Trigonal Cd2Be4Se3Te3 from first principles

Cd2Be4Se3Te3 was built from Cd2Zn4Se3Te3 (P3m1; itself made from ZnTe by substitution) by replacing Zn by Be.

The geometry is from PBEsol (VASP, 450 eV cutoff) under symmetry constraints. Values from the hybrid HSE06 (VASP), the machine-learned potential PET-OMat-S and r2SCAN (VASP) follow a separate relaxation.

Computing times, on virtual CPUs of a shared Intel Xeon server
Method | k-points | One run
PBEsol (VASP) | 8×8×1 | 89 s on 1 CPU
r2SCAN (VASP) | 8×8×1 | 3.6 min on 2 CPUs
MS-B86bl (VASP) | 8×8×1 | 3.3 min on 2 CPUs
M06-SX (VASP) | 4×4×1 | 2.5 min on 6 CPUs
HSE06 (VASP) | 4×4×1 | 1.9 min on 12 CPUs
PET-OMat-S | n/a | under 1 s on 1 CPU
One run is the wall time to compute the 12-atom cell from scratch, at fixed geometry with those k-points, plus any analysis of its bands, orbitals and charges, which differs between methods. Semilocal runs correct the energies, forces and stresses of HSE06 (VASP) for a coarse k-mesh, and a single run's time leaves them out.

Spin-orbit coupling is left out of the properties listed below, though the crystal holds Te. The HSE06 k-mesh is coarse, which can put its gap about 0.1 eV off.

Property | PBEsol | HSE06 | PET-OMat-S | r2SCAN
Band gap (eV) | 0.47 | 1.26 | n/a | 0.92
Formation energy (eV/atom) | −0.419 | −0.568 | −0.453 | n/a
Volume per atom (Å³) | 23.08 | 23.46 | 23.94 | 23.68
Bulk modulus (GPa) | 57 | n/a | 51 | 57
Harmonic-mean electron mass (m_e) | 0.159 | n/a | n/a | n/a
Harmonic-mean hole mass (m_e) | 0.34 | n/a | n/a | n/a

In PBEsol the gap is direct; the valence edge is mainly Te p.

At 0 K, PBEsol finds no imaginary vibration at the zone centre.

data_Cd2Be4Se3Te3
_symmetry_space_group_name_H-M 'P3m1'
_symmetry_Int_Tables_number 156
_cell_length_a 3.994
_cell_length_b 3.994
_cell_length_c 20.051
_cell_angle_alpha 90
_cell_angle_beta 90
_cell_angle_gamma 120
loop_
_atom_site_label
_atom_site_fract_x
_atom_site_fract_y
_atom_site_fract_z
Be1 0.6667 0.3333 0.0605
Be2 0.3333 0.6667 0.4296
Be3 0.6667 0.3333 0.5905
Be4 0.3333 0.6667 0.9183
Se1 0 0 0.6213
Se2 0.3333 0.6667 0.8091
Se3 0.6667 0.3333 0.9502
Cd1 0 0 0.2381
Cd2 0 0 0.7515
Te1 0 0 0.1012
Te2 0.3333 0.6667 0.31
Te3 0.6667 0.3333 0.4696